Zr4Ti3SnO16 (Pmm2)

Zr4Ti3SnO16 was modelled from TiO2 (P42/mnm) by making a 2 + 2 superlattice of Ti and Zr (110) planes, then replacing 25% of the Ti by Sn in an ordered pattern.

Method
The DFT code relaxed the cell in HSE06, with the DFT code's soft PAW datasets, plane waves to 420 eV, Gaussian smearing of 0.02 eV. A copy was also relaxed with r2SCAN and the machine-learned potential MACE-MPA-0.

Computing times, on virtual CPUs of a shared AMD EPYC server
Method | k-points | One run
HSE06 | 8×4×2 | 7.6 min on 8 CPUs
r2SCAN | 8×4×2 | 3.3 min on 2 CPUs
MACE-MPA-0 | n/a | under 1 s on 1 CPU
One run is the wall time to compute the 24-atom cell from scratch, at fixed geometry with those k-points, plus any analysis of its bands, orbitals and charges, which differs between methods.

A machine-learned potential finds that this structure, once disturbed, distorts and gains at least 11 meV per atom.

Properties
Method | Band gap (eV) | Formation energy (eV/atom) | Volume per atom (Å³) | Harmonic-mean hole mass (m_e)
HSE06 | 3.48 | −3.128 | 11.77 | n/a
r2SCAN | 2.28 | −3.267 | 11.89 | 2.68
MACE-MPA-0 | n/a | −3.108 | 12.30 | n/a

Stability
At 0 K, PBEsol in a DFT program finds it unstable, with imaginary vibration at the zone centre (down to 294i cm⁻¹).

Structure
The crystal is orthorhombic (Pmm2). Its primitive cell in POSCAR format:
Zr4Ti3SnO16
1.0
3.1382 0 0
0 6.7186 0
0 0 13.403
O Zr Sn Ti
16 4 1 3
Direct
0 0 0.1518
0 0 0.6573
0 0.5 0.4146
0 0.5 0.8916
0 0.5 0.0958
0 0.5 0.5995
0 0 0.3531
0 0 0.8376
0.5 0.805 0.9951
0.5 0.7965 0.5049
0.5 0.3052 0.2538
0.5 0.307 0.7465
0.5 0.195 0.9951
0.5 0.2035 0.5049
0.5 0.6948 0.2538
0.5 0.693 0.7465
0 0 0.9948
0 0.5 0.2543
0.5 0.5 0.9931
0.5 0 0.2522
0 0 0.5052
0 0.5 0.7449
0.5 0.5 0.506
0.5 0 0.7477